Computed properties of W3MoTe8 (Pmm2)

The starting structure is that of WTe2 (P6_3/mmc), with 1/4 of the W replaced by Mo in one ordered arrangement.

VASP relaxed the cell in PBE+D3(BJ), with PBE PAW potentials (Mo_sv, Te, W_sv), a 450 eV cutoff, Gaussian smearing of 0.02 eV. That geometry also served for the hybrid HSE06 (VASP). A copy was also relaxed with the machine-learned potential MACE-MPA-0+D3(BJ).

Computing times, on virtual CPUs of a shared server
Method | k-points | One run
PBE+D3(BJ) (VASP) | 7×2×4 | 5.3 min on 1 CPU
mBJ (VASP) | 7×2×4 | 36 min on 2 CPUs
HSE06 (VASP) | 4×1×2 | 15 min on 2 CPUs
MACE-MPA-0+D3(BJ) | n/a | under 1 s on 1 CPU
One run is the wall time to compute the 12-atom cell from scratch, at fixed geometry with those k-points, plus any analysis of its bands, orbitals and charges, which differs between methods.

The HSE06 k-mesh misses a band edge, which was reached by a step of 0.28 eV along the PBE+D3(BJ) bands. Spin-orbit coupling is left out of the properties listed below, though the crystal holds Te and W.

data_W3MoTe8
_symmetry_space_group_name_H-M 'Pmm2'
_symmetry_Int_Tables_number 25
_cell_length_a 3.498
_cell_length_b 13.718
_cell_length_c 6.061
_cell_angle_alpha 90
_cell_angle_beta 90
_cell_angle_gamma 90
loop_
_atom_site_label
_atom_site_fract_x
_atom_site_fract_y
_atom_site_fract_z
Mo1 0 0 0.3325
Te1 0.5 0.3668 0.8334
Te2 0.5 0.1329 0.1674
Te3 0 0.3668 0.3334
Te4 0 0.1327 0.6658
W1 0.5 0 0.8342
W2 0.5 0.5 0.1667
W3 0 0.5 0.6667

Property | Method and value
Band gap (eV) | PBE+D3(BJ) gives 0.68, HSE06 gives 1.09
Formation energy (eV/atom) | PBE+D3(BJ) gives −0.119, MACE-MPA-0+D3(BJ) gives −0.138
Volume per atom (Å³) | PBE+D3(BJ) gives 24.24, MACE-MPA-0+D3(BJ) gives 24.71
Bulk modulus (GPa) | MACE-MPA-0+D3(BJ) gives 45

In PBE+D3(BJ) the gap is nearly direct; the valence edge is mainly W d and Mo d; the conduction edge is mainly W d and Mo d.

At 0 K, MACE-MPA-0+D3(BJ) finds it unstable, with imaginary vibration in a supercell of 24 atoms (down to 32i cm⁻¹).